Tetragonal IrRh2Pt from first principles

IrRh2Pt was built from RuRh2Pt (I-4m2) by replacing Ru by Ir.

We optimised the atoms and lattice with plane-wave r2SCAN in our DFT code, keeping the symmetry. For comparison we relaxed it with PBEsol (our DFT code).

Computing times, on virtual CPUs of a shared AMD EPYC server
Method | k-points | One run
r2SCAN (our DFT code) | 13×13×13 | 85 s on 1 CPU
PBEsol (our DFT code) | 13×13×13 | 46 s on 1 CPU
TM (VASP) | 13×13×13 | not given
r2SCAN+SOC (our DFT code) | 13×13×13 | 80 s on 2 CPUs
HSE06 (our DFT code) | 11×11×11 | 54 s on 8 CPUs
HSEsol (our DFT code) | 11×11×11 | 51 s on 8 CPUs
RPA@r2SCAN (VASP) | n/a | not given
One run is the wall time to compute the 4-atom cell from scratch, at fixed geometry with those k-points, plus any analysis of its bands, orbitals and charges, which differs between methods. The RPA's time for a cell covers about twenty starts of its program, on the primitive cell and several k-meshes, which count as one run.

The plasma energy is the unscreened one, from the bands' slopes on the Fermi surface, which was sampled on a fine grid of its own, and not on the k-mesh. It is not the plasmon's energy, which is shifted by transitions between bands. Among metals that have been measured, Drude fits to optical data mostly come within 10% of such values for simple and noble metals. They are up to about 40% lower for transition metals and their compounds, and lower still for strongly correlated ones. The mean over directions is a root mean square. Spin-orbit coupling can matter with Ir and Pt: in tests on metals with 5d elements, it lowered the plasma energy by 5% typically and 17% at most. The resistivity is only the part that phonons cause in a perfect, ordered crystal, by the Boltzmann equation with harmonic phonons and no thermal expansion. In tests, half of 74 compounds measured 1.1 to 2 times r2SCAN's value, or 1.2 to 2.1 times PBEsol's, in part from their defects. A quarter measured more, carbides often several times as much, and a few about a third less than was computed. Spin-orbit coupling is left out, and can matter with Ir or Pt: in tests with Ta, W, Re, Ir and Pt, leaving it out put the resistivity 4 to 36% low. The mean over directions is the inverse of the mean conductivity, and is near a polycrystal's value.

Property | Method and value
Formation energy (eV/atom) | r2SCAN gives 0.001, PBEsol gives −0.001
Volume per atom (Å³) | r2SCAN gives 14.20, PBEsol gives 13.99
Resistivity from phonons at 300 K (mean over directions), in μΩ cm | r2SCAN gives 7.91, PBEsol gives 7.15
Drude plasma energy (mean over directions), in eV | r2SCAN gives 8.03, PBEsol gives 7.96

It has no band gap in r2SCAN, and the states at the Fermi level are mainly Rh d and Ir d. It has none in HSE06 or HSEsol either.

At 0 K, r2SCAN finds no imaginary vibration in a supercell of 500 atoms. The RPA's numerical error is about 5 meV per atom in a crystal with a clear gap and 15 in one without, or at times three times that, so it doesn't resolve smaller differences. In RPA@r2SCAN (VASP), at the r2SCAN geometry, this crystal's formation energy from the elements is 0.000 eV/atom.

The crystal is tetragonal (I-4m2). Its primitive cell in JSON:
{"lattice_angstrom": [[-1.9211, 1.9211, 3.8473], [1.9211, -1.9211, 3.8473], [1.9211, 1.9211, -3.8473]], "species": ["Ir", "Rh", "Rh", "Pt"], "fractional": [[0.0, 0.0, 0.0], [0.5, 0.5, 0.0], [0.25, 0.75, 0.5], [0.75, 0.25, 0.5]]}